Relaxed structures: SnSe2

A uniaxial stress strained SnSe2 along [0001]. Positive strain is tensile. The atoms and the rest of the lattice relaxed, so that the only stress is the imposed one.

SnSe2 (P-3m1), -1% uniaxial strain along [0001], relaxed in r2SCAN+D3(BJ) (VASP) (doubtful: two programs disagree under rev-vdW-DF2):
{"group": "P-3m1", "cell": {"a": 3.829, "c": 6.16}, "sites": [["Se", "2d", "1/3", "2/3", 0.2551], ["Sn", "1a", 0, 0, 0]]}

SnSe2 (P-3m1), -1% uniaxial strain along [0001], relaxed in rev-vdW-DF2 (VASP) (doubtful: two programs disagree under rev-vdW-DF2):
{"group": "P-3m1", "cell": {"a": 3.871, "c": 6.033}, "sites": [["Se", "2d", "1/3", "2/3", 0.2647], ["Sn", "1a", 0, 0, 0]]}

SnSe2 (P-3m1), +1% uniaxial strain along [0001], relaxed in r2SCAN+D3(BJ) (VASP) (doubtful: two programs disagree under rev-vdW-DF2):
{"group": "P-3m1", "cell": {"a": 3.823, "c": 6.284}, "sites": [["Se", "2d", "1/3", "2/3", 0.2509], ["Sn", "1a", 0, 0, 0]]}

SnSe2 (P-3m1), +1% uniaxial strain along [0001], relaxed in rev-vdW-DF2 (VASP) (doubtful: two programs disagree under rev-vdW-DF2):
{"group": "P-3m1", "cell": {"a": 3.861, "c": 6.155}, "sites": [["Se", "2d", "1/3", "2/3", 0.2605], ["Sn", "1a", 0, 0, 0]]}

SnSe2 (P-3m1), +2% uniaxial strain along [0001], relaxed in r2SCAN+D3(BJ) (VASP) (doubtful: two programs disagree under rev-vdW-DF2):
{"group": "P-3m1", "cell": {"a": 3.82, "c": 6.347}, "sites": [["Se", "2d", "1/3", "2/3", 0.2488], ["Sn", "1a", 0, 0, 0]]}

SnSe2 (P-3m1), +2% uniaxial strain along [0001], relaxed in rev-vdW-DF2 (VASP) (doubtful: two programs disagree under rev-vdW-DF2):
{"group": "P-3m1", "cell": {"a": 3.856, "c": 6.215}, "sites": [["Se", "2d", "1/3", "2/3", 0.2583], ["Sn", "1a", 0, 0, 0]]}

SnSe2 (P-3m1), +2% uniaxial strain along [0001], relaxed in r2SCAN+rVV10 (VASP):
{"group": "P-3m1", "cell": {"a": 3.823, "c": 6.359}, "sites": [["Se", "2d", "1/3", "2/3", 0.2488], ["Sn", "1a", 0, 0, 0]]}

SnSe2 (P-3m1), +2% uniaxial strain along [0001], other dimensions held, relaxed in r2SCAN+D3(BJ) (VASP) (doubtful: two programs disagree under rev-vdW-DF2):
{"group": "P-3m1", "cell": {"a": 3.826, "c": 6.347}, "sites": [["Se", "2d", "1/3", "2/3", 0.2485], ["Sn", "1a", 0, 0, 0]]}

SnSe2 (P-3m1), +2% uniaxial strain along [0001], other dimensions held, relaxed in rev-vdW-DF2 (VASP) (doubtful: two programs disagree under rev-vdW-DF2):
{"group": "P-3m1", "cell": {"a": 3.866, "c": 6.215}, "sites": [["Se", "2d", "1/3", "2/3", 0.2579], ["Sn", "1a", 0, 0, 0]]}
